Crystal record: HfZrPt2Pd4 (P4/mmm)

This crystal was derived from HfPtPd2 (P4/mmm) by replacing 50% of the Hf by Zr in an ordered pattern.

VASP relaxed the cell in r2SCAN, with PBE PAW potentials (Zr_sv, Pd, Hf_pv, Pt), a 450 eV cutoff, Gaussian smearing of 0.1 eV. That geometry also served for the hybrid HSE06 (VASP). A copy was also relaxed with PBEsol (VASP) and the machine-learned potential MACE-MPA-0.

Computing times, on virtual CPUs of a shared Intel Xeon server
Method | k-points | One run
r2SCAN (VASP) | 7×7×9 | not given
r2SCAN (GPAW) | 7×7×9 | 3.4 min on 8 CPUs
PBEsol (VASP) | 7×7×9 | not given
SCAN (VASP) | 7×7×9 | not given
HSE06 (VASP) | 6×6×8 | not given
MACE-MPA-0 | n/a | under 1 s on 1 CPU
One run is the wall time to compute the 8-atom cell from scratch, at fixed geometry with those k-points, plus any analysis of its bands, orbitals and charges, which differs between methods. HSE06 (VASP) takes its exact exchange from every second k-point along each axis.

HSE06 tends to make a metal's bands too wide and its moments too large, so a GGA is often nearer to measurement. The density of states is a broadened average over interpolated bands, and can be 20% or more from the value at the Fermi level itself. A review of the runs doubts the density of states, as the average over energy may be far from the value at the Fermi level itself, and can even change the other way.

data_HfZrPt2Pd4
_symmetry_space_group_name_H-M 'P4/mmm'
_symmetry_Int_Tables_number 123
_cell_length_a 5.626
_cell_length_b 5.626
_cell_length_c 4.037
_cell_angle_alpha 90
_cell_angle_beta 90
_cell_angle_gamma 90
loop_
_atom_site_label
_atom_site_fract_x
_atom_site_fract_y
_atom_site_fract_z
Pd1 0.251 0.251 0.5
Zr1 0 0 0
Hf1 0.5 0.5 0
Pt1 0 0.5 0

At 0 K, PBEsol finds no imaginary vibration at the zone centre.

Property | r2SCAN | HSE06 | PBEsol | MACE-MPA-0
Formation energy (eV/atom) | −0.979 | n/a | −0.960 | −0.924
Volume per atom (Å³) | 15.97 | n/a | 15.62 | 16.34
Bulk modulus (GPa) | n/a | n/a | n/a | 214
Density of states at E_F (states/eV per atom) | 0.25 | 0.15 | 0.24 | n/a
Highest phonon at Γ (cm⁻¹) | n/a | n/a | 204 | 199

It has no band gap in r2SCAN. It has none in HSE06 either.